Relaxed structures: VSe2

In VSe2, one Se atom in 18 was replaced by P, S or Bi. All runs used one cell of 27 atoms, in which the atoms and the lattice relaxed.

VSe2 (P-3m1), spin-polarized, relaxed in HSE06+D3(BJ):
{"group": "P-3m1", "cell": {"a": 3.365, "c": 5.803}, "sites": [["Se", "2d", "1/3", "2/3", 0.7394], ["V", "1a", 0, 0, 0]]}

P substituting for Se in VSe2 (P-3m1), 1 in 18, spin-polarized, relaxed in r2SCAN+D3(BJ):
{"group": "R3m", "cell": {"a": 10.141, "c": 18.179}, "sites": [["P", "3a", 0, 0, 0.0307], ["Se", "3a", 0, 0, 0.359], ["Se", "3a", 0, 0, 0.6937], ["Se", "9b", 0.1088, 0.5544, 0.5289], ["Se", "9b", 0.1104, 0.5552, 0.8628], ["Se", "9b", 0.1109, 0.2217, 0.5282], ["Se", "18c", 0.0032, 0.335, 0.6935], ["V", "9b", 0.211, 0.1055, 0.1103], ["V", "9b", 0.2213, 0.1107, 0.7786], ["V", "9b", 0.2219, 0.4437, 0.1097]]}

P substituting for Se in VSe2 (P-3m1), 1 in 18, spin-polarized, relaxed in rVV10:
{"group": "R3m", "cell": {"a": 10.217, "c": 18.443}, "sites": [["P", "3a", 0, 0, 0.0321], ["Se", "3a", 0, 0, 0.3585], ["Se", "3a", 0, 0, 0.6926], ["Se", "9b", 0.1093, 0.5547, 0.5298], ["Se", "9b", 0.1103, 0.5552, 0.8635], ["Se", "9b", 0.1107, 0.2215, 0.5284], ["Se", "18c", 0.0027, 0.3348, 0.6927], ["V", "9b", 0.2116, 0.1058, 0.1103], ["V", "9b", 0.2205, 0.1102, 0.7786], ["V", "9b", 0.2212, 0.4424, 0.1096]]}

P substituting for Se in VSe2 (P-3m1), 1 in 18, spin-polarized, relaxed in HSE06+D3(BJ):
{"group": "R3m", "cell": {"a": 10.084, "c": 17.157}, "sites": [["P", "3a", 0, 0, 0.0203], ["Se", "3a", 0, 0, 0.3541], ["Se", "3a", 0, 0, 0.6925], ["Se", "9b", 0.1038, 0.5519, 0.5308], ["Se", "9b", 0.1106, 0.5553, 0.8674], ["Se", "9b", 0.1106, 0.5553, 0.2003], ["Se", "18c", 0.0058, 0.3357, 0.6901], ["V", "9b", 0.2001, 0.1, 0.1105], ["V", "9b", 0.2194, 0.4389, 0.4461], ["V", "9b", 0.2221, 0.4442, 0.1092]]}

S substituting for Se in VSe2 (P-3m1), 1 in 18, spin-polarized, relaxed in r2SCAN+D3(BJ) (doubtful: the cells may differ in a second way, such as a distortion that only some of them made, so their differences needn't come from the stated change):
{"group": "R3m", "cell": {"a": 10.215, "c": 18.084}, "sites": [["S", "3a", 0, 0, 0.0316], ["Se", "3a", 0, 0, 0.3668], ["Se", "3a", 0, 0, 0.6952], ["Se", "9b", 0.1072, 0.5536, 0.5271], ["Se", "9b", 0.1096, 0.2191, 0.5252], ["Se", "9b", 0.1106, 0.2212, 0.1994], ["Se", "18c", 0.0054, 0.3348, 0.6924], ["V", "9b", 0.2058, 0.1029, 0.1118], ["V", "9b", 0.2123, 0.4247, 0.1073], ["V", "9b", 0.2205, 0.441, 0.4464]]}

S substituting for Se in VSe2 (P-3m1), 1 in 18, spin-polarized, relaxed in rVV10:
{"group": "R3m", "cell": {"a": 10.217, "c": 18.502}, "sites": [["S", "3a", 0, 0, 0.7009], ["Se", "3a", 0, 0, 0.0265], ["Se", "3a", 0, 0, 0.3591], ["Se", "9b", 0.1101, 0.555, 0.5307], ["Se", "9b", 0.1102, 0.5551, 0.1954], ["Se", "9b", 0.1109, 0.2217, 0.1947], ["Se", "18c", 0.0025, 0.3346, 0.3593], ["V", "9b", 0.2137, 0.1069, 0.7776], ["V", "9b", 0.2203, 0.4405, 0.7764], ["V", "9b", 0.2217, 0.1109, 0.4445]]}

S substituting for Se in VSe2 (P-3m1), 1 in 18, spin-polarized, relaxed in HSE06+D3(BJ) (doubtful: the cells may differ in a second way, such as a distortion that only some of them made, so their differences needn't come from the stated change):
{"group": "R3m", "cell": {"a": 10.075, "c": 17.183}, "sites": [["S", "3a", 0, 0, 0.6937], ["Se", "3a", 0, 0, 0.033], ["Se", "3a", 0, 0, 0.3575], ["Se", "9b", 0.1065, 0.5533, 0.1961], ["Se", "9b", 0.1093, 0.2185, 0.8719], ["Se", "9b", 0.1099, 0.2199, 0.1958], ["Se", "18c", 0.0076, 0.337, 0.3546], ["V", "9b", 0.203, 0.1015, 0.7792], ["V", "9b", 0.2104, 0.4209, 0.775], ["V", "9b", 0.2187, 0.4374, 0.1114]]}

Bi substituting for Se in VSe2 (P-3m1), 1 in 18, spin-polarized, relaxed in r2SCAN+D3(BJ) (doubtful: the cells may differ in a second way, such as a distortion that only some of them made, so their differences needn't come from the stated change):
{"group": "R3m", "cell": {"a": 10.303, "c": 18.334}, "sites": [["Bi", "3a", 0, 0, 0.6751], ["Se", "3a", 0, 0, 0.0231], ["Se", "3a", 0, 0, 0.3708], ["Se", "9b", 0.1066, 0.2132, 0.526], ["Se", "9b", 0.1084, 0.5542, 0.5231], ["Se", "9b", 0.1101, 0.2203, 0.1989], ["Se", "18c", 0.0033, 0.3415, 0.3612], ["V", "9b", 0.2032, 0.1016, 0.1134], ["V", "9b", 0.2114, 0.4228, 0.1076], ["V", "9b", 0.213, 0.426, 0.4522]]}

Bi substituting for Se in VSe2 (P-3m1), 1 in 18, spin-polarized, relaxed in rVV10:
{"group": "R3m", "cell": {"a": 10.279, "c": 18.72}, "sites": [["Bi", "3a", 0, 0, 0.011], ["Se", "3a", 0, 0, 0.3568], ["Se", "3a", 0, 0, 0.6943], ["Se", "9b", 0.1073, 0.2145, 0.8641], ["Se", "9b", 0.1099, 0.5549, 0.1973], ["Se", "9b", 0.1102, 0.2204, 0.1901], ["Se", "18c", 0.0018, 0.3336, 0.0276], ["V", "9b", 0.2064, 0.1032, 0.4464], ["V", "9b", 0.2098, 0.4196, 0.7825], ["V", "9b", 0.2219, 0.111, 0.7769]]}

Bi substituting for Se in VSe2 (P-3m1), 1 in 18, spin-polarized, relaxed in HSE06+D3(BJ) (doubtful: the cells may differ in a second way, such as a distortion that only some of them made, so their differences needn't come from the stated change):
{"group": "R3m", "cell": {"a": 10.104, "c": 17.921}, "sites": [["Bi", "3a", 0, 0, 0.6727], ["Se", "3a", 0, 0, 0.0205], ["Se", "3a", 0, 0, 0.3681], ["Se", "9b", 0.1067, 0.5534, 0.5263], ["Se", "9b", 0.1072, 0.2144, 0.5284], ["Se", "9b", 0.1095, 0.2191, 0.2016], ["Se", "18c", 0.0051, 0.3445, 0.3584], ["V", "9b", 0.2019, 0.101, 0.1135], ["V", "9b", 0.2106, 0.4212, 0.1072], ["V", "9b", 0.2128, 0.4256, 0.4526]]}
